Computed properties of CoAg2PdIn2 (P3m1)

CoAg2PdIn2 was derived from NiAg2CuIn2 (P3m1; itself made from Cu2In by substitution) by replacing Ni by Co, then replacing Cu by Pd.

Method
We optimised the atoms and lattice with plane-wave r2SCAN in VASP, keeping the symmetry. For comparison we relaxed it with PBEsol (VASP) and the machine-learned potential PET-OMat-S.

Computing times, on virtual CPUs of a shared Intel Xeon server
Method | k-points | One run
r2SCAN (VASP) | 10×10×7 | not given
PBEsol (VASP) | 10×10×7 | not given
MS-PBEl (VASP) | 10×10×7 | not given
PET-OMat-S | n/a | under 1 s on 1 CPU
PBEsol+DMFT (w2dynamics) | 10×10×8 | 10 min on 8 CPUs
One run is the wall time to compute the 6-atom cell from scratch, at fixed geometry with those k-points, plus any analysis of its bands, orbitals and charges, which differs between methods. DMFT's k-points and times are for primitive cells, which can have fewer atoms, and one run covers its bands and all the iterations of its loop.

r2SCAN tends to overstate a metal's moments. The density of states is a broadened average over interpolated bands, and can be 20% or more from the value at the Fermi level itself. The spins were started parallel, and another order may lie lower.

Structure
{"space_group": "P3m1 (No. 156)", "abc_angstrom": [4.549, 4.549, 5.754], "angles": [90, 90, 120], "sites": [["Co", "1c", 0.6667, 0.3333, 0.1703], ["Pd", "1a", 0, 0, 0.5055], ["Ag", "1a", 0, 0, 0.015], ["Ag", "1b", 0.3333, 0.6667, 0.8256], ["In", "1c", 0.6667, 0.3333, 0.6699], ["In", "1b", 0.3333, 0.6667, 0.3138]]}

Properties
Property | r2SCAN | PBEsol | PET-OMat-S
Formation energy (eV/atom) | −0.086 | −0.045 | −0.029
Spin moment per atom (μB) | 0.31 | 0.18 | n/a
Volume per atom (Å³) | 17.19 | 16.36 | 17.37
Bulk modulus (GPa) | n/a | n/a | 97
Density of states at E_F (states/eV per atom) | 0.29 | 0.63 | n/a

It has no band gap in r2SCAN. Dynamical mean-field theory (PBEsol+DMFT in w2dynamics; U = 7.3 eV and J = 0.88 eV on Co d) describes the paramagnet at 600 K. Such results depend on U and J. The paramagnet is a metal whose quasiparticles are damped, so its mass enhancement is rough. It has a mass enhancement of 5.2 and unscreened d moments of up to 1.5 μB.

Stability
At 0 K, PET-OMat-S finds no imaginary vibration in a supercell of 48 atoms.